Relaxed structures: Ti2Pd2Sn

Films of Ti2Pd2Sn with (0001) faces were cut to different thicknesses. Each has the bulk's composition, and bare surfaces. Indices refer to the conventional cell of the ordered crystal (R-3m). The in-plane lattice was held at the bulk's, and all atoms relaxed.

Ti2Pd2Sn (R-3m), spin-polarized, relaxed in r2SCAN+D3(BJ)-ATM:
{"group": "R-3m", "cell": {"a": 4.478, "c": 14.224}, "sites": [["Pd", "6c", 0, 0, 0.4043], ["Sn", "3a", 0, 0, 0], ["Ti", "6c", 0, 0, 0.2065]]}

The (0001) surface of Ti2Pd2Sn (R-3m), 4.7 Å film, spin-polarized, relaxed in r2SCAN:
5
Lattice="4.4927 0 0 -2.2463 3.8908 0 0 0 16.5689" pbc="T T F"
Pd 0 2.594 6.928
Ti 0 0 7.067
Sn 2.246 1.297 8.284
Ti 0 2.594 9.502
Pd 0 0 9.641

The (0001) surface of Ti2Pd2Sn (R-3m), 4.7 Å film, spin-polarized, relaxed in PBEsol:
5
Lattice="4.442 0 0 -2.221 3.8469 0 0 0 16.5689" pbc="T T F"
Pd 0 2.565 6.934
Ti 0 0 7.069
Sn 2.221 1.282 8.284
Ti 0 2.565 9.5
Pd 0 0 9.635

The (0001) surface of Ti2Pd2Sn (R-3m), 4.7 Å film, spin-polarized, relaxed in r2SCAN+D3(BJ)-ATM:
5
Lattice="4.4776 0 0 -2.2388 3.8777 0 0 0 16.5689" pbc="T T F"
Pd 0 2.585 6.927
Ti 0 0 7.063
Sn 2.239 1.293 8.284
Ti 0 2.585 9.506
Pd 0 0 9.641

The (0001) surface of Ti2Pd2Sn (R-3m), 9.5 Å film, spin-polarized, relaxed in r2SCAN+D3(BJ)-ATM:
10
Lattice="4.4776 0 0 -2.2388 3.8777 0 0 0 21.3073" pbc="T T F"
Ti 0 0 6.738
Pd 0 2.585 7.09
Sn 2.239 1.293 8.24
Pd 0 0 9.31
Ti 0 2.585 10.053
Ti 2.239 1.293 11.255
Pd 0 0 11.998
Sn 0 2.585 13.068
Pd 2.239 1.293 14.217
Ti 0 0 14.569

The (0001) surface of Ti2Pd2Sn (R-3m), 14.2 Å film, spin-polarized, relaxed in r2SCAN:
15
Lattice="4.4927 0 0 -2.2463 3.8908 0 0 0 26.0457" pbc="T T F"
Ti 0 0 6.772
Pd 0 2.594 7.067
Sn 2.246 1.297 8.212
Pd 0 0 9.334
Ti 0 2.594 10.024
Ti 2.246 1.297 11.193
Pd 0 0 12.052
Sn 0 2.594 13.023
Pd 2.246 1.297 13.993
Ti 0 0 14.852
Ti 0 2.594 16.021
Pd 2.246 1.297 16.711
Sn 0 0 17.834
Pd 0 2.594 18.978
Ti 2.246 1.297 19.274

The (0001) surface of Ti2Pd2Sn (R-3m), 14.2 Å film, spin-polarized, relaxed in PBEsol:
15
Lattice="4.442 0 0 -2.221 3.8469 0 0 0 26.0457" pbc="T T F"
Ti 0 0 6.817
Pd 0 2.565 7.098
Sn 2.221 1.282 8.242
Pd 0 0 9.398
Ti 0 2.565 9.984
Ti 2.221 1.282 11.214
Pd 0 0 12.039
Sn 0 2.565 13.023
Pd 2.221 1.282 14.007
Ti 0 0 14.832
Ti 0 2.565 16.061
Pd 2.221 1.282 16.647
Sn 0 0 17.804
Pd 0 2.565 18.947
Ti 2.221 1.282 19.229

The (0001) surface of Ti2Pd2Sn (R-3m), 14.2 Å film, spin-polarized, relaxed in r2SCAN+D3(BJ)-ATM:
15
Lattice="4.4776 0 0 -2.2388 3.8777 0 0 0 26.0457" pbc="T T F"
Ti 0 0 6.778
Pd 0 2.585 7.085
Sn 2.239 1.293 8.23
Pd 0 0 9.346
Ti 0 2.585 10.037
Ti 2.239 1.293 11.199
Pd 0 0 12.055
Sn 0 2.585 13.023
Pd 2.239 1.293 13.99
Ti 0 0 14.847
Ti 0 2.585 16.009
Pd 2.239 1.293 16.7
Sn 0 0 17.816
Pd 0 2.585 18.96
Ti 2.239 1.293 19.268
